Tetragonal Hf2ZnGa from first principles

This crystal was built from Hf2ZnIn (P4/mmm) by replacing In by Ga.

Structure relaxed by r2SCAN in our DFT code. Relaxed separately: PBEsol (our DFT code).

Computing times, on virtual CPUs of a shared AMD EPYC server
Method | k-points | One run
r2SCAN (our DFT code) | 13×13×5 | 31 s on 1 CPU
PBEsol (our DFT code) | 13×13×5 | 18 s on 1 CPU
MGGAC (VASP) | 13×13×5 | not given
SCAN (GPAW) | 13×13×5 | not given
HSE06 (our DFT code) | 11×11×4 | 36 s on 4 CPUs
One run is the wall time to compute the 4-atom cell from scratch, at fixed geometry with those k-points, plus any analysis of its bands, orbitals and charges, which differs between methods.

The plasma energy is the unscreened one, from the bands' slopes on the Fermi surface, which was sampled on a fine grid of its own, and not on the k-mesh. It is not the plasmon's energy, which is shifted by transitions between bands. Among metals that have been measured, Drude fits to optical data mostly come within 10% of such values for simple and noble metals. They are up to about 40% lower for transition metals and their compounds, and lower still for strongly correlated ones. The mean over directions is a root mean square, and can be far from the value in any one direction: here the values in the basal plane and along c differ by a factor of up to 1.8. Spin-orbit coupling can matter with Hf: in tests on metals with 5d elements, it lowered the plasma energy by 5% typically and 17% at most. The product ρλ of resistivity and mean free path follows from the Fermi surface alone, which was sampled on a fine grid of its own, and not on the k-mesh. It assumes one mean free path λ for all electrons, and gives neither ρ nor λ by itself. The smaller it is, the less resistivity a thin film's or wire's surfaces add. As a guide to real films it is rough: among metals that have been measured, fits to resistivity against thickness match it for some, and are larger for most, at times tenfold. The mean over directions is a harmonic one, and can be far from the value in any one direction: here the values in the basal plane and along c differ by a factor of up to 2.7. Spin-orbit coupling can matter with Hf: in tests on W and Pt, it raised ρλ by 10 to 25%.

Property | r2SCAN | PBEsol
Formation energy (eV/atom) | −0.314 | −0.319
Volume per atom (Å³) | 17.84 | 17.46
Drude plasma energy (mean over directions), in eV | 4.43 | 4.53
Resistivity times mean free path, ρλ (mean over directions), in 10⁻¹⁶ Ω m² | 11.5 | 11.6

It has no band gap in r2SCAN, and the states at the Fermi level are mainly Hf d. It has none in HSE06 either.

At 0 K, PBEsol finds an imaginary vibration in a supercell of 128 atoms, which may only come from too few k-points, though PBEsol in the program GPAW finds no imaginary vibration at the zone centre.

The crystal is tetragonal (P4/mmm). Its primitive cell in fractional coordinates:
a, b, c = 3.009, 3.009, 7.883 Å; α, β, γ = 90°, 90°, 90°
Zn 0.5 0.5 0
Ga 0.5 0.5 0.5
Hf 0 0 0.249
Hf 0 0 0.751